Relaxed structures: CdPbSSe

Biaxial strain was applied to CdPbSSe in the (0001) plane. Positive strain is tensile. The atoms and the rest of the lattice relaxed, so that the only stress is the imposed one.

CdPbSSe (R3m), -0.8% biaxial strain in the (0001) plane, relaxed in PBEsol (GPAW):
{"group": "R3m", "cell": {"a": 4.035, "c": 20.072}, "sites": [["Cd", "3a", 0, 0, 0.2455], ["Pb", "3a", 0, 0, 0.7525], ["S", "3a", 0, 0, 0.5099], ["Se", "3a", 0, 0, 0.992]]}

CdPbSSe (R3m), +0.8% biaxial strain in the (0001) plane, relaxed in PBEsol (GPAW):
{"group": "R3m", "cell": {"a": 4.1, "c": 19.714}, "sites": [["Cd", "3a", 0, 0, 0.7542], ["Pb", "3a", 0, 0, 0.2472], ["S", "3a", 0, 0, 0.4904], ["Se", "3a", 0, 0, 0.0082]]}

CdPbSSe (R3m), +1.6% biaxial strain in the (0001) plane, relaxed in PBEsol (GPAW):
{"group": "R3m", "cell": {"a": 4.132, "c": 19.534}, "sites": [["Cd", "3a", 0, 0, 0.246], ["Pb", "3a", 0, 0, 0.7529], ["S", "3a", 0, 0, 0.5095], ["Se", "3a", 0, 0, 0.9917]]}

CdPbSSe (R3m), +1.6% biaxial strain in the (0001) plane, other dimensions held, relaxed in PBEsol (GPAW):
{"group": "R3m", "cell": {"a": 4.132, "c": 19.893}, "sites": [["Cd", "3a", 0, 0, 0.2457], ["Pb", "3a", 0, 0, 0.7526], ["S", "3a", 0, 0, 0.5098], ["Se", "3a", 0, 0, 0.9919]]}
